Relaxed structures: Ba2TiPbO6

Biaxial strain was applied to Ba2TiPbO6 in the (100) plane. Positive strain is tensile. Indices refer to the conventional cell of the ordered crystal (Amm2). On the tetragonal axes of the simpler crystal in which Ti and Ba aren't told apart, (100) is of the type {001}. The atoms and the rest of the lattice relaxed, so that the only stress is the imposed one.

Ba2TiPbO6 (Amm2), +1.2% biaxial strain in the (100) plane, relaxed in PBEsol (VASP):
{"group": "Amm2", "cell": {"a": 8.06, "b": 5.991, "c": 6.057}, "sites": [["Ba", "4c", 0.2402, 0, 0.012], ["O", "4c", 0.232, 0, 0.47], ["O", "4d", 0, 0.2339, 0.7296], ["O", "4e", 0.5, 0.2496, 0.2431], ["Pb", "2b", 0.5, 0, 0.4963], ["Ti", "2a", 0, 0, 0.5363]]}

Ba2TiPbO6 (Amm2), +2.4% biaxial strain in the (100) plane, relaxed in PBEsol (VASP):
{"group": "Amm2", "cell": {"a": 7.993, "b": 6.062, "c": 6.129}, "sites": [["Ba", "4c", 0.2591, 0, 0.9847], ["O", "4c", 0.2683, 0, 0.5344], ["O", "4d", 0, 0.2493, 0.7575], ["O", "4e", 0.5, 0.2311, 0.2709], ["Pb", "2a", 0, 0, 0.5029], ["Ti", "2b", 0.5, 0, 0.4598]]}

Ba2TiPbO6 (Amm2), +3.6% biaxial strain in the (100) plane, relaxed in PBEsol (VASP):
{"group": "Amm2", "cell": {"a": 7.927, "b": 6.133, "c": 6.201}, "sites": [["Ba", "4c", 0.2585, 0, 0.9813], ["O", "4c", 0.2687, 0, 0.5387], ["O", "4d", 0, 0.2489, 0.7585], ["O", "4e", 0.5, 0.2284, 0.2715], ["Pb", "2a", 0, 0, 0.5018], ["Ti", "2b", 0.5, 0, 0.4562]]}

Ba2TiPbO6 (Amm2), +3.6% biaxial strain in the (100) plane, other dimensions held, relaxed in PBEsol (VASP):
{"group": "Amm2", "cell": {"a": 8.127, "b": 6.133, "c": 6.201}, "sites": [["Ba", "4c", 0.2596, 0, 0.9793], ["O", "4c", 0.269, 0, 0.5334], ["O", "4d", 0, 0.2457, 0.7618], ["O", "4e", 0.5, 0.2296, 0.2741], ["Pb", "2a", 0, 0, 0.5028], ["Ti", "2b", 0.5, 0, 0.4578]]}
